Relaxed structures: P

Biaxial strain was applied to pure P in the (0001) plane. Positive strain is tensile. The atoms and the rest of the lattice relaxed, so that the only stress is the imposed one.

P (R-3m), relaxed in r2SCAN+D3(BJ) (VASP):
{"group": "R-3m", "cell": {"a": 3.439, "c": 9.045}, "sites": [["P", "6c", 0, 0, 0.2294]]}

P (R-3m), relaxed in rev-vdW-DF2 (VASP):
{"group": "R-3m", "cell": {"a": 3.479, "c": 9.238}, "sites": [["P", "6c", 0, 0, 0.2292]]}

P (R-3m), relaxed in PBEsol+D3(BJ) (GPAW):
{"group": "R-3m", "cell": {"a": 3.4, "c": 8.31}, "sites": [["P", "6c", 0, 0, 0.2425]]}

P (R-3m), relaxed in r2SCAN+rVV10 (VASP):
{"group": "R-3m", "cell": {"a": 3.455, "c": 9.19}, "sites": [["P", "6c", 0, 0, 0.2284]]}

P (R-3m), -1% biaxial strain in the (0001) plane, relaxed in r2SCAN+D3(BJ) (VASP):
{"group": "R-3m", "cell": {"a": 3.405, "c": 9.102}, "sites": [["P", "6c", 0, 0, 0.2297]]}

P (R-3m), -1% biaxial strain in the (0001) plane, relaxed in rev-vdW-DF2 (VASP):
{"group": "R-3m", "cell": {"a": 3.444, "c": 9.348}, "sites": [["P", "6c", 0, 0, 0.2291]]}

P (R-3m), -1% biaxial strain in the (0001) plane, relaxed in r2SCAN+rVV10 (VASP):
{"group": "R-3m", "cell": {"a": 3.421, "c": 9.269}, "sites": [["P", "6c", 0, 0, 0.2285]]}

P (R-3m), -2% biaxial strain in the (0001) plane, relaxed in r2SCAN+D3(BJ) (VASP):
{"group": "R-3m", "cell": {"a": 3.371, "c": 9.179}, "sites": [["P", "6c", 0, 0, 0.2298]]}

P (R-3m), -2% biaxial strain in the (0001) plane, relaxed in rev-vdW-DF2 (VASP):
{"group": "R-3m", "cell": {"a": 3.409, "c": 9.453}, "sites": [["P", "6c", 0, 0, 0.2291]]}

P (R-3m), -2% biaxial strain in the (0001) plane, relaxed in r2SCAN+rVV10 (VASP):
{"group": "R-3m", "cell": {"a": 3.386, "c": 9.381}, "sites": [["P", "6c", 0, 0, 0.2284]]}

P (R-3m), -3% biaxial strain in the (0001) plane, relaxed in r2SCAN+D3(BJ) (VASP):
{"group": "R-3m", "cell": {"a": 3.336, "c": 9.285}, "sites": [["P", "6c", 0, 0, 0.2298]]}

P (R-3m), -3% biaxial strain in the (0001) plane, relaxed in rev-vdW-DF2 (VASP):
{"group": "R-3m", "cell": {"a": 3.374, "c": 9.556}, "sites": [["P", "6c", 0, 0, 0.2291]]}

P (R-3m), -3% biaxial strain in the (0001) plane, relaxed in PBEsol+D3(BJ) (GPAW) (doubtful):
{"group": "R-3m", "cell": {"a": 3.298, "c": 8.463}, "sites": [["P", "6c", 0, 0, 0.25]]}

P (R-3m), -3% biaxial strain in the (0001) plane, relaxed in r2SCAN+rVV10 (VASP):
{"group": "R-3m", "cell": {"a": 3.352, "c": 9.475}, "sites": [["P", "6c", 0, 0, 0.2284]]}

P (R-3m), -3% biaxial strain in the (0001) plane, other dimensions held, relaxed in r2SCAN+D3(BJ) (VASP):
{"group": "R-3m", "cell": {"a": 3.336, "c": 9.046}, "sites": [["P", "6c", 0, 0, 0.2315]]}

P (R-3m), -3% biaxial strain in the (0001) plane, other dimensions held, relaxed in rev-vdW-DF2 (VASP):
{"group": "R-3m", "cell": {"a": 3.374, "c": 9.237}, "sites": [["P", "6c", 0, 0, 0.2312]]}

P (R-3m), -3% biaxial strain in the (0001) plane, other dimensions held, relaxed in r2SCAN+rVV10 (VASP):
{"group": "R-3m", "cell": {"a": 3.352, "c": 9.186}, "sites": [["P", "6c", 0, 0, 0.2304]]}
